Relaxed structures: In2GaAsSb2

In In2GaAsSb2, every As atom was replaced by N or P. Each began in the structure of In2GaAsSb2, and the atoms and the lattice relaxed within its symmetry.

In2GaAsSb2 (P3m1), relaxed in PBEsol (ABINIT):
{"group": "P3m1", "cell": {"a": 4.414, "c": 10.841}, "sites": [["As", "1c", "2/3", "1/3", 0.5841], ["Ga", "1a", 0, 0, 0.9994], ["In", "1b", "1/3", "2/3", 0.6604], ["In", "1c", "2/3", "1/3", 0.3413], ["Sb", "1a", 0, 0, 0.2431], ["Sb", "1b", "1/3", "2/3", 0.9218]]}

In2GaAsSb2 (P3m1), relaxed in PBE+D3(BJ) (GPAW):
{"group": "P3m1", "cell": {"a": 4.418, "c": 10.85}, "sites": [["As", "1c", "2/3", "1/3", 0.5841], ["Ga", "1a", 0, 0, 0.9993], ["In", "1b", "1/3", "2/3", 0.6605], ["In", "1c", "2/3", "1/3", 0.3412], ["Sb", "1a", 0, 0, 0.2433], ["Sb", "1b", "1/3", "2/3", 0.9215]]}

In2GaAsSb2 (P3m1), relaxed in rSCAN (VASP):
{"group": "P3m1", "cell": {"a": 4.439, "c": 10.874}, "sites": [["As", "1c", "2/3", "1/3", 0.5844], ["Ga", "1a", 0, 0, 0.9985], ["In", "1b", "1/3", "2/3", 0.6603], ["In", "1c", "2/3", "1/3", 0.3415], ["Sb", "1a", 0, 0, 0.2435], ["Sb", "1b", "1/3", "2/3", 0.9218]]}

In2GaNSb2 (P3m1), relaxed in PBEsol (ABINIT):
{"group": "P3m1", "cell": {"a": 4.119, "c": 10.479}, "sites": [["Ga", "1a", 0, 0, 0.999], ["In", "1b", "1/3", "2/3", 0.6304], ["In", "1c", "2/3", "1/3", 0.3814], ["N", "1c", "2/3", "1/3", 0.5854], ["Sb", "1a", 0, 0, 0.2495], ["Sb", "1b", "1/3", "2/3", 0.9042]]}

In2GaNSb2 (P3m1), relaxed in PBE (CP2K):
{"group": "P3m1", "cell": {"a": 4.214, "c": 10.649}, "sites": [["Ga", "1a", 0, 0, 0.9985], ["In", "1b", "1/3", "2/3", 0.6306], ["In", "1c", "2/3", "1/3", 0.3805], ["N", "1c", "2/3", "1/3", 0.5842], ["Sb", "1a", 0, 0, 0.2506], ["Sb", "1b", "1/3", "2/3", 0.9055]]}

In2GaPSb2 (P3m1), relaxed in PBEsol (ABINIT):
{"group": "P3m1", "cell": {"a": 4.362, "c": 10.73}, "sites": [["Ga", "1a", 0, 0, 0.9991], ["In", "1b", "1/3", "2/3", 0.6546], ["In", "1c", "2/3", "1/3", 0.3477], ["P", "1c", "2/3", "1/3", 0.5848], ["Sb", "1a", 0, 0, 0.2449], ["Sb", "1b", "1/3", "2/3", 0.9188]]}

In2GaPSb2 (P3m1), relaxed in PBE+D3(BJ) (GPAW):
{"group": "P3m1", "cell": {"a": 4.364, "c": 10.735}, "sites": [["Ga", "1a", 0, 0, 0.9992], ["In", "1b", "1/3", "2/3", 0.6547], ["In", "1c", "2/3", "1/3", 0.3477], ["P", "1c", "2/3", "1/3", 0.5848], ["Sb", "1a", 0, 0, 0.2452], ["Sb", "1b", "1/3", "2/3", 0.9184]]}

In2GaPSb2 (P3m1), relaxed in rSCAN (VASP):
{"group": "P3m1", "cell": {"a": 4.384, "c": 10.768}, "sites": [["Ga", "1a", 0, 0, 0.9987], ["In", "1b", "1/3", "2/3", 0.6552], ["In", "1c", "2/3", "1/3", 0.3474], ["P", "1c", "2/3", "1/3", 0.5845], ["Sb", "1a", 0, 0, 0.2452], ["Sb", "1b", "1/3", "2/3", 0.9191]]}

In2GaPSb2 (P3m1), held on the lattice of In2GaAsSb2, relaxed in PBEsol (ABINIT):
{"group": "P3m1", "cell": {"a": 4.419, "c": 10.832}, "sites": [["Ga", "1a", 0, 0, 0.9995], ["In", "1b", "1/3", "2/3", 0.6544], ["In", "1c", "2/3", "1/3", 0.3471], ["P", "1c", "2/3", "1/3", 0.5842], ["Sb", "1a", 0, 0, 0.2457], ["Sb", "1b", "1/3", "2/3", 0.9191]]}
